Relaxed structures: AgZnAsO4

Biaxial strain was applied to AgZnAsO4 in the (001) plane. Positive strain is tensile. Indices refer to the conventional cell of the ordered crystal (I-4). The atoms and the rest of the lattice relaxed, so that the only stress is the imposed one.

AgZnAsO4 (I-4), -0.75% biaxial strain in the (001) plane, relaxed in r2SCAN (doubtful: two programs disagree under PBEsol):
{"group": "I-4", "cell": {"a": 5.01, "c": 8.127}, "sites": [["Ag", "2a", 0, 0, 0], ["As", "2b", 0, 0, 0.5], ["O", "8g", 0.1663, 0.2226, 0.6185], ["Zn", "2d", 0, 0.5, 0.75]]}

AgZnAsO4 (I-4), -0.75% biaxial strain in the (001) plane, relaxed in PBEsol (doubtful: two programs disagree under PBEsol):
{"group": "I-4", "cell": {"a": 4.941, "c": 8.312}, "sites": [["Ag", "2a", 0, 0, 0], ["As", "2b", 0, 0, 0.5], ["O", "8g", 0.1713, 0.2251, 0.6177], ["Zn", "2d", 0, 0.5, 0.75]]}

AgZnAsO4 (I-4), +0.75% biaxial strain in the (001) plane, relaxed in r2SCAN (doubtful: two programs disagree under PBEsol):
{"group": "I-4", "cell": {"a": 5.085, "c": 7.875}, "sites": [["Ag", "2a", 0, 0, 0], ["As", "2b", 0, 0, 0.5], ["O", "8g", 0.1658, 0.2206, 0.6205], ["Zn", "2d", 0, 0.5, 0.75]]}

AgZnAsO4 (I-4), +0.75% biaxial strain in the (001) plane, relaxed in PBEsol (doubtful: two programs disagree under PBEsol):
{"group": "I-4", "cell": {"a": 5.015, "c": 8.082}, "sites": [["Ag", "2a", 0, 0, 0], ["As", "2b", 0, 0, 0.5], ["O", "8g", 0.1705, 0.2238, 0.6189], ["Zn", "2d", 0, 0.5, 0.75]]}

AgZnAsO4 (I-4), +1.5% biaxial strain in the (001) plane, relaxed in r2SCAN (doubtful: two programs disagree under PBEsol):
{"group": "I-4", "cell": {"a": 5.123, "c": 7.741}, "sites": [["Ag", "2a", 0, 0, 0], ["As", "2b", 0, 0, 0.5], ["O", "8g", 0.1656, 0.2194, 0.6219], ["Zn", "2d", 0, 0.5, 0.75]]}

AgZnAsO4 (I-4), +1.5% biaxial strain in the (001) plane, relaxed in PBEsol (doubtful: two programs disagree under PBEsol):
{"group": "I-4", "cell": {"a": 5.053, "c": 7.961}, "sites": [["Ag", "2a", 0, 0, 0], ["As", "2b", 0, 0, 0.5], ["O", "8g", 0.1702, 0.223, 0.6197], ["Zn", "2d", 0, 0.5, 0.75]]}

AgZnAsO4 (I-4), +1.5% biaxial strain in the (001) plane, other dimensions held, relaxed in r2SCAN (doubtful: two programs disagree under PBEsol):
{"group": "I-4", "cell": {"a": 5.123, "c": 8.002}, "sites": [["Ag", "2a", 0, 0, 0], ["As", "2b", 0, 0, 0.5], ["O", "8g", 0.16, 0.2237, 0.6181], ["Zn", "2d", 0, 0.5, 0.75]]}

AgZnAsO4 (I-4), +1.5% biaxial strain in the (001) plane, other dimensions held, relaxed in PBEsol (doubtful: two programs disagree under PBEsol):
{"group": "I-4", "cell": {"a": 5.053, "c": 8.199}, "sites": [["Ag", "2a", 0, 0, 0], ["As", "2b", 0, 0, 0.5], ["O", "8g", 0.165, 0.227, 0.6166], ["Zn", "2d", 0, 0.5, 0.75]]}
